Orthorhombic SrCuMn2F8 from first principles

SrCuMn2F8 was modelled from SrCuCo2F8 (Cmmm) by replacing Co by Fe, then replacing Fe by Mn.

Method
We optimised the atoms and lattice with plane-wave r2SCAN in VASP, keeping the symmetry. For comparison we relaxed it with PBEsol (VASP) and the machine-learned potential MACE-MPA-0.

Computing times, on virtual CPUs of a shared Intel Xeon server
Method | k-points | One run
r2SCAN (VASP) | 7×7×6 | not given
PBEsol (VASP) | 7×7×6 | not given
HSE06 (VASP) | 4×4×3 | not given
MACE-MPA-0 | n/a | under 1 s on 1 CPU
PBEsol+DMFT (w2dynamics) | 8×8×6 | 92 min on 8 CPUs
One run is the wall time to compute the 12-atom cell from scratch, at fixed geometry with those k-points, plus any analysis of its bands, orbitals and charges, which differs between methods. DMFT's k-points and times are for primitive cells, which can have fewer atoms, and one run covers its bands and all the iterations of its loop.

r2SCAN often misses the gap of magnetic compounds like this one. The formation energy's elemental references include antiferromagnetic fcc Mn. The spins were started parallel, and another order may lie lower.

Properties
Formation energy (eV/atom): PBEsol gives −2.482
Spin moment per atom (μB): PBEsol gives 0.75
Volume per atom (Å³): PBEsol gives 13.79, MACE-MPA-0 gives 15.03
Bulk modulus (GPa): MACE-MPA-0 gives 64

Dynamical mean-field theory (PBEsol+DMFT in w2dynamics; U = 9.4 eV and J = 0.98 eV on Cu d; U = 6.8 eV and J = 0.76 eV on Mn d; a static U of 12 eV on F p) describes the paramagnet at 600 K. Such results depend on U and J, and a gap is typically 0.6 eV off. The paramagnet is an insulator, whose states are 84% Mn and Cu d just below the gap and 74% just above. It has a gap of about 6.4 eV and unscreened d moments of up to 4.9 μB.

Stability
At 0 K, MACE-MPA-0 finds no imaginary vibration in a supercell of 48 atoms.

Structure
The crystal is orthorhombic (Cmmm). Its primitive cell in POSCAR format:
SrCuMn2F8
1.0
3.4474 -3.6535 0
3.4474 3.6535 0
0 0 6.6957
F Mn Cu Sr
8 2 1 1
Direct
0.6715 0.3285 0
0.3285 0.6715 0
0.6897 0.3103 0.5
0.3103 0.6897 0.5
0.2015 0.2015 0.2895
0.7985 0.7985 0.7105
0.7985 0.7985 0.2895
0.2015 0.2015 0.7105
0.5 0.5 0.266
0.5 0.5 0.734
0 0 0.5
0 0 0

Sr has 6 F at 2.39 to 2.40 Å; Mn has 6 F at 2.06 to 2.18 Å; Cu has 6 F at 1.98 to 2.27 Å.